Orthorhombic PdCoSi from first principles

This crystal was derived from PdNiSi (Amm2; itself made from Pd2Si by substitution) by replacing Ni by Co.

The geometry is from PBEsol (420 eV cutoff) under symmetry constraints. Single-point runs followed with r2SCAN+rVV10. Values from the machine-learned potential PET-OMat-S follow a separate relaxation.

Computing times, on virtual CPUs of a shared Intel Xeon (Granite Rapids) server
Method | k-points | One run
PBEsol | 10×6×6 | 2.7 min on 4 CPUs
r2SCAN+rVV10 | 10×6×6 | 3.4 min on 4 CPUs
PET-OMat-S | n/a | under 1 s on 1 CPU
One run is the wall time to compute the 9-atom cell from scratch, at fixed geometry with those k-points, plus any analysis of its bands, orbitals and charges, which differs between methods.

A machine-learned potential finds that this structure, once disturbed, distorts and gains at least 17 meV per atom. The density of states is a broadened average over interpolated bands, and can be 20% or more from the value at the Fermi level itself. The spins were started parallel, and another order may lie lower.

data_PdCoSi
_symmetry_space_group_name_H-M 'Amm2'
_symmetry_Int_Tables_number 38
_cell_length_a 3.452
_cell_length_b 10.93
_cell_length_c 5.993
_cell_angle_alpha 90
_cell_angle_beta 90
_cell_angle_gamma 90
loop_
_atom_site_label
_atom_site_fract_x
_atom_site_fract_y
_atom_site_fract_z
Si1 0 0.3366 0.0199
Si2 0.5 0 0.9763
Co1 0 0 0.7469
Co2 0.5 0.314 0.2802
Pd1 0 0.1337 0.1321
Pd2 0.5 0 0.4126

At 0 K, PET-OMat-S finds it unstable against strain.

Property | Method and value
Formation energy (eV/atom) | PBEsol gives −0.480, PET-OMat-S gives −0.430
Spin moment per atom (μB) | PBEsol gives 0.19, r2SCAN+rVV10 gives 0.34
Volume per atom (Å³) | PBEsol gives 12.56, PET-OMat-S gives 13.06
Density of states at E_F (states/eV per atom) | PBEsol gives 0.75, r2SCAN+rVV10 gives 0.40

It has no band gap in PBEsol, and the states at the Fermi level are mainly Co d.